Relaxed structures: Ru2B3

In Ru2B3, every Ru atom was replaced by Rh, Os or Ir. Each began in the structure of Ru2B3, and the atoms and the lattice relaxed within its symmetry.

Ru2B3 (P63/mmc), relaxed in SCAN+rVV10 (VASP):
{"group": "P6_3/mmc", "cell": {"a": 2.899, "c": 12.722}, "sites": [["B", "2c", "1/3", "2/3", 0.25], ["B", "4f", "1/3", "2/3", 0.0307], ["Ru", "4f", "1/3", "2/3", 0.6399]]}

Ru2B3 (P63/mmc), relaxed in SCAN (VASP):
{"group": "P6_3/mmc", "cell": {"a": 2.898, "c": 12.692}, "sites": [["B", "2c", "1/3", "2/3", 0.25], ["B", "4f", "1/3", "2/3", 0.0307], ["Ru", "4f", "1/3", "2/3", 0.6399]]}

Rh2B3 (P63/mmc), relaxed in SCAN+rVV10 (VASP):
{"group": "P6_3/mmc", "cell": {"a": 3.02, "c": 12.179}, "sites": [["B", "2c", "1/3", "2/3", 0.25], ["B", "4f", "1/3", "2/3", 0.035], ["Rh", "4f", "1/3", "2/3", 0.6402]]}

Rh2B3 (P63/mmc), relaxed in SCAN (VASP):
{"group": "P6_3/mmc", "cell": {"a": 3.031, "c": 12.152}, "sites": [["B", "2c", "1/3", "2/3", 0.25], ["B", "4f", "1/3", "2/3", 0.0351], ["Rh", "4f", "1/3", "2/3", 0.6399]]}

Os2B3 (P63/mmc), relaxed in SCAN+rVV10 (VASP):
{"group": "P6_3/mmc", "cell": {"a": 2.915, "c": 12.825}, "sites": [["B", "2c", "1/3", "2/3", 0.25], ["B", "4f", "1/3", "2/3", 0.0307], ["Os", "4f", "1/3", "2/3", 0.64]]}

Os2B3 (P63/mmc), relaxed in SCAN (VASP):
{"group": "P6_3/mmc", "cell": {"a": 2.918, "c": 12.827}, "sites": [["B", "2c", "1/3", "2/3", 0.25], ["B", "4f", "1/3", "2/3", 0.0308], ["Os", "4f", "1/3", "2/3", 0.6399]]}

Ir2B3 (P63/mmc), relaxed in SCAN+rVV10 (VASP):
{"group": "P6_3/mmc", "cell": {"a": 3.103, "c": 11.956}, "sites": [["B", "2c", "1/3", "2/3", 0.25], ["B", "4f", "1/3", "2/3", 0.0406], ["Ir", "4f", "1/3", "2/3", 0.6395]]}

Ir2B3 (P63/mmc), relaxed in SCAN (VASP):
{"group": "P6_3/mmc", "cell": {"a": 3.107, "c": 11.954}, "sites": [["B", "2c", "1/3", "2/3", 0.25], ["B", "4f", "1/3", "2/3", 0.0407], ["Ir", "4f", "1/3", "2/3", 0.6394]]}
